Relaxed structures: Y2Ir2Co

Hydrostatic pressure was applied to Y2Ir2Co. The atoms and the lattice relaxed at each pressure.

Y2Ir2Co (Immm), spin-polarized, relaxed in N12 (VASP):
{"group": "Immm", "cell": {"a": 4.109, "b": 5.451, "c": 8.381}, "sites": [["Co", "2b", 0, 0.5, 0.5], ["Ir", "4g", 0, 0.2569, 0], ["Y", "4i", 0, 0, 0.2988]]}

Y2Ir2Co (Immm), spin-polarized, relaxed in WC (GPAW):
{"group": "Immm", "cell": {"a": 4.113, "b": 5.465, "c": 8.375}, "sites": [["Co", "2b", 0, 0.5, 0.5], ["Ir", "4g", 0, 0.2561, 0], ["Y", "4i", 0, 0, 0.2995]]}

Y2Ir2Co (Immm), spin-polarized, relaxed in TPSS (VASP):
{"group": "Immm", "cell": {"a": 4.135, "b": 5.537, "c": 8.434}, "sites": [["Co", "2b", 0, 0.5, 0.5], ["Ir", "4g", 0, 0.2576, 0], ["Y", "4i", 0, 0, 0.3004]]}

Y2Ir2Co (Immm), at 5 GPa, spin-polarized, relaxed in PBEsol (VASP):
{"group": "Immm", "cell": {"a": 4.055, "b": 5.421, "c": 8.247}, "sites": [["Co", "2b", 0, 0.5, 0.5], ["Ir", "4g", 0, 0.2562, 0], ["Y", "4i", 0, 0, 0.2989]]}

Y2Ir2Co (Immm), at 5 GPa, spin-polarized, relaxed in N12 (VASP):
{"group": "Immm", "cell": {"a": 4.065, "b": 5.407, "c": 8.255}, "sites": [["Co", "2b", 0, 0.5, 0.5], ["Ir", "4g", 0, 0.2577, 0], ["Y", "4i", 0, 0, 0.2979]]}

Y2Ir2Co (Immm), at 10 GPa, spin-polarized, relaxed in PBEsol (VASP):
{"group": "Immm", "cell": {"a": 4.018, "b": 5.385, "c": 8.142}, "sites": [["Co", "2b", 0, 0.5, 0.5], ["Ir", "4g", 0, 0.2568, 0], ["Y", "4i", 0, 0, 0.2983]]}

Y2Ir2Co (Immm), at 10 GPa, spin-polarized, relaxed in N12 (VASP):
{"group": "Immm", "cell": {"a": 4.023, "b": 5.372, "c": 8.148}, "sites": [["Co", "2b", 0, 0.5, 0.5], ["Ir", "4g", 0, 0.2586, 0], ["Y", "4i", 0, 0, 0.2971]]}

Y2Ir2Co (Immm), at 15 GPa, spin-polarized, relaxed in N12 (VASP):
{"group": "Immm", "cell": {"a": 3.985, "b": 5.342, "c": 8.054}, "sites": [["Co", "2b", 0, 0.5, 0.5], ["Ir", "4g", 0, 0.2593, 0], ["Y", "4i", 0, 0, 0.2965]]}

Y2Ir2Co (Immm), at 15 GPa, spin-polarized, relaxed in WC (GPAW):
{"group": "Immm", "cell": {"a": 4.003, "b": 5.352, "c": 8.048}, "sites": [["Co", "2b", 0, 0.5, 0.5], ["Ir", "4g", 0, 0.2579, 0], ["Y", "4i", 0, 0, 0.2977]]}

Y2Ir2Co (Immm), at 15 GPa, spin-polarized, relaxed in TPSS (VASP):
{"group": "Immm", "cell": {"a": 4.017, "b": 5.401, "c": 8.104}, "sites": [["Co", "2b", 0, 0.5, 0.5], ["Ir", "4g", 0, 0.2568, 0], ["Y", "4i", 0, 0, 0.2993]]}
